Relaxed structures: InGaZnO4

One point defect at a time was put into InGaZnO4: O vacancy (next to 3 Ga); Zn vacancy; In-on-Zn antisite. The perfect cell has 28 atoms. Its lattice was held, and the atoms relaxed.

A neutral O vacancy (next to 3 Ga) in InGaZnO4 (R3m), 28-atom cell, relaxed in PBEsol (VASP):
{"group": "R3m", "cell": {"a": 6.635, "c": 25.8}, "sites": [["Ga", "3a", 0, 0, 0.7878], ["Ga", "9b", 0.0161, 0.5081, 0.7869], ["In", "3a", 0, 0, 0.9988], ["In", "9b", 0.1675, 0.335, 0.3375], ["O", "3a", 0, 0, 0.2978], ["O", "3a", 0, 0, 0.7117], ["O", "3a", 0, 0, 0.8643], ["O", "9b", 0.0028, 0.5014, 0.1215], ["O", "9b", 0.0047, 0.5024, 0.2942], ["O", "9b", 0.0094, 0.5047, 0.8634], ["O", "9b", 0.0108, 0.5054, 0.7113], ["Zn", "3a", 0, 0, 0.2222], ["Zn", "9b", 0.0017, 0.5009, 0.2172]]}

A neutral Zn vacancy in InGaZnO4 (R3m), 28-atom cell, spin-polarized, relaxed in PBEsol (VASP):
{"group": "R3m", "cell": {"a": 6.635, "c": 25.8}, "sites": [["Ga", "3a", 0, 0, 0.7848], ["Ga", "9b", 0.1669, 0.3337, 0.1204], ["In", "3a", 0, 0, 0.0028], ["In", "9b", 0.0023, 0.5012, 0.0022], ["O", "3a", 0, 0, 0.1258], ["O", "3a", 0, 0, 0.2984], ["O", "3a", 0, 0, 0.7092], ["O", "3a", 0, 0, 0.8637], ["O", "9b", 0.006, 0.503, 0.7122], ["O", "9b", 0.1677, 0.3355, 0.6284], ["O", "9b", 0.1688, 0.3376, 0.4533], ["O", "9b", 0.1826, 0.3652, 0.1962], ["Zn", "9b", 0.1686, 0.3372, 0.5527]]}

A neutral In-on-Zn antisite in InGaZnO4 (R3m), 28-atom cell, relaxed in PBEsol (VASP):
{"group": "R3m", "cell": {"a": 6.635, "c": 25.8}, "sites": [["Ga", "3a", 0, 0, 0.7872], ["Ga", "9b", 0.1686, 0.3372, 0.1185], ["In", "3a", 0, 0, 0.0008], ["In", "3a", 0, 0, 0.2176], ["In", "9b", 0.1683, 0.3366, 0.3378], ["O", "3a", 0, 0, 0.1255], ["O", "3a", 0, 0, 0.2977], ["O", "3a", 0, 0, 0.7118], ["O", "3a", 0, 0, 0.8636], ["O", "9b", 0.0023, 0.5011, 0.2952], ["O", "9b", 0.0046, 0.5023, 0.711], ["O", "9b", 0.167, 0.334, 0.4537], ["O", "9b", 0.1743, 0.3487, 0.196], ["Zn", "9b", 0.1683, 0.3367, 0.5531]]}
